Relaxed structures: ScHfAg

Films of ScHfAg were cut with (001), (010), (100) or (110) faces. Each has the bulk's composition, and bare surfaces. Indices refer to the conventional cell of the ordered crystal (Pnma). On the tetragonal axes of the simpler crystal in which Sc and Hf aren't told apart, (001) is of the type {001}, (010) is of the type {100}, (100) is of the type {100} and (110) is of the type {210}. The in-plane lattice was held at the bulk's, and all atoms relaxed.

ScHfAg (Pnma), relaxed in r2SCAN+D3(BJ)-ATM:
{"group": "Pnma", "cell": {"a": 6.362, "b": 3.179, "c": 12.21}, "sites": [["Ag", "4c", 0.1259, 0.25, 0.2495], ["Hf", "4c", 0.1212, 0.25, 0.5838], ["Sc", "4c", 0.1284, 0.25, 0.9084]]}

The (001) surface of ScHfAg (Pnma), 12.1 Å film, relaxed in r2SCAN:
12
Lattice="6.3905 0 0 0 3.1916 0 0 0 23.0625" pbc="T T F"
Sc 5.64 2.394 6.524
Hf 2.433 2.394 6.668
Ag 0.758 0.798 8.48
Ag 4.088 0.798 8.461
Sc 2.388 2.394 10.375
Hf 5.613 2.394 10.5
Hf 0.777 0.798 12.562
Sc 4.003 0.798 12.688
Ag 2.303 2.394 14.602
Ag 5.633 2.394 14.582
Hf 3.958 0.798 16.395
Sc 0.751 0.798 16.538

The (001) surface of ScHfAg (Pnma), 12.1 Å film, relaxed in PBEsol:
12
Lattice="6.3165 0 0 0 3.1628 0 0 0 23.0625" pbc="T T F"
Sc 5.564 2.372 6.549
Hf 2.394 2.372 6.72
Ag 0.735 0.791 8.511
Ag 4.04 0.791 8.495
Sc 2.362 2.372 10.39
Hf 5.542 2.372 10.514
Hf 0.774 0.791 12.548
Sc 3.955 0.791 12.673
Ag 2.276 2.372 14.567
Ag 5.581 2.372 14.552
Hf 3.923 0.791 16.343
Sc 0.753 0.791 16.514

The (001) surface of ScHfAg (Pnma), 12.1 Å film, relaxed in r2SCAN+D3(BJ)-ATM:
12
Lattice="6.3623 0 0 0 3.1794 0 0 0 23.0625" pbc="T T F"
Sc 5.611 2.385 6.536
Hf 2.42 2.385 6.661
Ag 0.761 0.795 8.492
Ag 4.059 0.795 8.477
Sc 2.377 2.385 10.384
Hf 5.588 2.385 10.502
Hf 0.775 0.795 12.561
Sc 3.985 0.795 12.679
Ag 2.303 2.385 14.586
Ag 5.601 2.385 14.571
Hf 3.942 0.795 16.402
Sc 0.752 0.795 16.526

The (010) surface of ScHfAg (Pnma), 9.5 Å film, relaxed in r2SCAN:
36
Lattice="12.2551 0 0 0 6.3905 0 0 0 20.9084" pbc="T T F"
Sc 11.348 0.835 6.426
Sc 7.035 4.03 6.426
Ag 3.111 0.837 6.474
Ag 3.017 4.032 6.474
Hf 7.123 0.782 6.722
Hf 11.259 3.977 6.722
Ag 9.158 2.41 7.835
Ag 9.225 5.605 7.835
Hf 1.13 2.442 8.104
Sc 4.889 2.423 8.127
Sc 1.239 5.618 8.127
Hf 4.998 5.637 8.104
Sc 11.164 0.817 9.499
Sc 7.219 4.013 9.499
Hf 7.105 0.792 9.668
Hf 11.278 3.988 9.668
Ag 3.078 0.815 9.87
Ag 3.05 4.011 9.87
Ag 9.205 2.38 11.039
Ag 9.178 5.575 11.039
Hf 0.977 2.403 11.241
Hf 5.15 5.598 11.241
Sc 5.036 2.378 11.41
Sc 1.092 5.573 11.41
Hf 7.257 0.753 12.804
Sc 11.016 0.773 12.782
Hf 11.125 3.949 12.804
Sc 7.366 3.968 12.782
Ag 3.03 0.785 13.073
Ag 3.098 3.981 13.073
Hf 0.996 2.413 14.186
Hf 5.132 5.608 14.186
Ag 9.238 2.359 14.434
Ag 9.144 5.554 14.434
Sc 5.22 2.361 14.482
Sc 0.907 5.556 14.482

The (010) surface of ScHfAg (Pnma), 9.5 Å film, relaxed in PBEsol:
36
Lattice="12.0952 0 0 0 6.3165 0 0 0 20.9084" pbc="T T F"
Ag 3.057 0.817 6.497
Sc 11.271 0.813 6.464
Ag 2.991 3.975 6.497
Sc 6.871 3.971 6.464
Hf 6.989 0.763 6.762
Hf 11.154 3.922 6.762
Ag 9.039 2.372 7.868
Ag 9.104 5.53 7.868
Hf 1.158 2.403 8.145
Hf 4.89 5.561 8.145
Sc 4.797 2.383 8.161
Sc 1.25 5.541 8.161
Sc 11.031 0.799 9.504
Sc 7.112 3.957 9.504
Hf 7.002 0.78 9.658
Hf 11.141 3.939 9.658
Ag 3.034 0.805 9.915
Ag 3.013 3.963 9.915
Ag 9.082 2.354 10.994
Ag 9.061 5.512 10.994
Hf 0.954 2.378 11.251
Hf 5.094 5.536 11.251
Sc 4.983 2.359 11.405
Sc 1.064 5.518 11.405
Sc 10.845 0.776 12.748
Sc 7.298 3.934 12.748
Hf 7.205 0.756 12.764
Hf 10.937 3.914 12.764
Ag 2.992 0.787 13.04
Ag 3.056 3.945 13.04
Hf 0.942 2.395 14.147
Hf 5.106 5.553 14.147
Sc 5.224 2.345 14.444
Ag 9.104 2.341 14.412
Sc 0.824 5.503 14.444
Ag 9.038 5.5 14.412

The (010) surface of ScHfAg (Pnma), 9.5 Å film, relaxed in r2SCAN+D3(BJ)-ATM:
36
Lattice="12.2074 0 0 0 6.3623 0 0 0 20.9084" pbc="T T F"
Sc 11.313 0.829 6.432
Sc 6.998 4.011 6.432
Ag 3.099 0.834 6.472
Ag 3.005 4.015 6.472
Hf 7.088 0.782 6.726
Hf 11.223 3.963 6.726
Ag 9.125 2.399 7.846
Ag 9.187 5.581 7.846
Hf 1.135 2.431 8.11
Sc 4.859 2.413 8.137
Sc 1.245 5.594 8.137
Hf 4.969 5.612 8.11
Sc 11.124 0.813 9.498
Sc 7.187 3.994 9.498
Hf 7.075 0.791 9.666
Hf 11.237 3.972 9.666
Ag 3.066 0.812 9.885
Ag 3.038 3.993 9.885
Ag 9.17 2.37 11.023
Ag 9.141 5.551 11.023
Hf 0.971 2.39 11.242
Hf 5.133 5.572 11.242
Sc 5.02 2.369 11.41
Sc 1.084 5.55 11.41
Hf 7.239 0.75 12.798
Sc 10.962 0.768 12.771
Sc 7.349 3.95 12.771
Hf 11.073 3.931 12.798
Ag 3.021 0.782 13.062
Ag 3.083 3.963 13.062
Hf 0.984 2.4 14.183
Hf 5.119 5.581 14.183
Ag 9.202 2.347 14.437
Ag 9.109 5.528 14.437
Sc 5.209 2.352 14.476
Sc 0.894 5.533 14.476

The (100) surface of ScHfAg (Pnma), 9.5 Å film, relaxed in r2SCAN:
18
Lattice="3.1916 0 0 0 12.2551 0 0 0 20.9403" pbc="T T F"
Ag 0.798 2.944 6.49
Hf 0.798 7.19 6.595
Sc 0.798 11.229 6.566
Ag 2.394 9.197 7.92
Hf 2.394 1.104 8.137
Sc 2.394 4.954 8.055
Hf 0.798 11.238 9.604
Sc 0.798 7.175 9.66
Ag 0.798 3.08 9.799
Ag 2.394 9.207 11.141
Sc 2.394 1.048 11.28
Hf 2.394 5.11 11.336
Hf 0.798 7.232 12.804
Sc 0.798 11.082 12.885
Ag 0.798 3.07 13.021
Hf 2.394 1.062 14.345
Sc 2.394 5.102 14.374
Ag 2.394 9.071 14.451

The (100) surface of ScHfAg (Pnma), 9.5 Å film, relaxed in PBEsol:
18
Lattice="3.1628 0 0 0 12.0952 0 0 0 20.9403" pbc="T T F"
Ag 0.791 2.953 6.525
Hf 0.791 7.026 6.633
Sc 0.791 11.099 6.624
Ag 2.372 9.051 7.963
Sc 2.372 4.867 8.112
Hf 2.372 1.128 8.161
Hf 0.791 11.112 9.603
Sc 0.791 7.08 9.658
Ag 0.791 3.037 9.847
Ag 2.372 9.085 11.093
Sc 2.372 1.032 11.283
Hf 2.372 5.064 11.337
Hf 0.791 7.176 12.779
Sc 0.791 10.914 12.828
Ag 0.791 3.003 12.977
Hf 2.372 0.978 14.307
Sc 2.372 5.051 14.316
Ag 2.372 9.001 14.415

The (100) surface of ScHfAg (Pnma), 9.5 Å film, relaxed in r2SCAN+D3(BJ)-ATM:
18
Lattice="3.1794 0 0 0 12.2074 0 0 0 20.9403" pbc="T T F"
Ag 0.795 2.953 6.489
Hf 0.795 7.144 6.601
Sc 0.795 11.186 6.575
Ag 2.385 9.153 7.932
Hf 2.385 1.114 8.139
Sc 2.385 4.924 8.074
Hf 0.795 11.201 9.601
Sc 0.795 7.145 9.66
Ag 0.795 3.065 9.82
Ag 2.385 9.169 11.12
Sc 2.385 1.041 11.28
Hf 2.385 5.097 11.34
Hf 0.795 7.218 12.802
Sc 0.795 11.028 12.866
Ag 0.795 3.05 13.008
Hf 2.385 1.04 14.339
Sc 2.385 5.082 14.365
Ag 2.385 9.056 14.452

The (110) surface of ScHfAg (Pnma), 8.5 Å film, relaxed in r2SCAN:
36
Lattice="7.1432 0 0 0 12.2551 0 0 0 20.7982" pbc="T T F"
Hf 4.663 11.179 6.538
Ag 3.921 3.158 6.647
Sc 3.763 7.205 6.56
Ag 6.049 8.771 7.185
Sc 6.137 5.058 7.305
Hf 6.097 1.206 7.4
Sc 0.856 10.979 7.707
Ag 1.133 3.11 7.982
Hf 1.159 7.319 8.194
Ag 3.23 9.466 8.245
Sc 3.225 0.983 8.5
Hf 3.178 5.129 8.624
Ag 5.314 3.142 9.347
Hf 5.453 11.236 9.321
Sc 5.306 7.181 9.373
Hf 0.368 1.021 9.972
Ag 0.295 9.169 10.146
Sc 0.411 4.987 10.168
Sc 2.463 11.114 10.63
Ag 2.579 3.041 10.652
Hf 2.506 7.148 10.826
Sc 4.711 1.053 11.425
Hf 4.564 5.109 11.477
Ag 4.703 9.269 11.451
Hf 6.839 11.257 12.174
Sc 6.792 7.11 12.299
Hf 1.715 1.191 12.604
Ag 6.787 3.338 12.553
Ag 1.741 9.238 12.816
Sc 2.017 4.851 13.091
Hf 3.92 7.333 13.399
Sc 3.88 11.186 13.494
Ag 3.968 2.644 13.613
Sc 6.253 1.077 14.238
Ag 6.095 9.285 14.152
Hf 5.353 5.051 14.261

The (110) surface of ScHfAg (Pnma), 8.5 Å film, relaxed in PBEsol:
36
Lattice="7.0641 0 0 0 12.0952 0 0 0 20.7982" pbc="T T F"
Sc 3.772 7.119 6.596
Hf 4.39 11.087 6.639
Ag 3.822 3.043 6.665
Sc 6.023 4.877 7.313
Ag 5.967 8.801 7.284
Hf 6 1.242 7.442
Sc 0.93 10.898 7.761
Ag 1.129 3.056 7.982
Hf 1.129 7.158 8.137
Ag 3.201 9.237 8.417
Sc 3.182 1.024 8.582
Hf 3.154 5.034 8.632
Sc 5.279 7.055 9.335
Hf 5.394 11.118 9.316
Ag 5.252 3.082 9.46
Hf 0.364 1.023 10.023
Sc 0.404 4.928 10.129
Ag 0.329 9.074 10.051
Ag 2.513 3.026 10.747
Sc 2.438 10.976 10.67
Hf 2.478 7.071 10.775
Ag 4.654 9.13 11.338
Sc 4.627 1.007 11.464
Hf 4.511 5.071 11.482
Sc 6.724 7.072 12.217
Hf 6.752 11.081 12.166
Ag 6.705 3.189 12.382
Hf 1.713 1.111 12.662
Ag 1.713 9.104 12.816
Sc 1.912 4.85 13.037
Hf 3.906 7.29 13.356
Ag 3.939 2.754 13.515
Sc 3.882 10.925 13.485
Ag 6.084 9.091 14.134
Sc 6.134 1.071 14.202
Hf 5.516 5.039 14.159

The (110) surface of ScHfAg (Pnma), 8.5 Å film, relaxed in r2SCAN+D3(BJ)-ATM:
36
Lattice="7.1125 0 0 0 12.2074 0 0 0 20.7982" pbc="T T F"
Ag 3.893 3.132 6.649
Sc 3.755 7.175 6.561
Hf 4.608 11.147 6.553
Ag 6.023 8.757 7.199
Sc 6.111 5.019 7.306
Hf 6.069 1.212 7.404
Sc 0.87 10.946 7.714
Ag 1.132 3.096 7.985
Hf 1.152 7.28 8.183
Ag 3.219 9.41 8.283
Sc 3.21 0.99 8.518
Hf 3.167 5.104 8.624
Hf 5.432 11.197 9.322
Ag 5.294 3.126 9.375
Sc 5.287 7.147 9.366
Hf 0.366 1.021 9.982
Ag 0.301 9.138 10.129
Sc 0.408 4.97 10.164
Sc 2.453 11.074 10.634
Ag 2.56 3.034 10.669
Hf 2.495 7.124 10.816
Sc 4.686 1.043 11.432
Ag 4.679 9.23 11.423
Hf 4.541 5.093 11.477
Hf 6.807 11.207 12.174
Sc 6.764 7.094 12.28
Ag 6.755 3.306 12.515
Hf 1.709 1.176 12.615
Ag 1.729 9.199 12.814
Sc 1.991 4.842 13.085
Hf 3.905 7.315 13.394
Sc 3.863 11.123 13.493
Ag 3.951 2.654 13.599
Ag 6.08 9.236 14.15
Sc 6.218 1.071 14.237
Hf 5.366 5.043 14.246
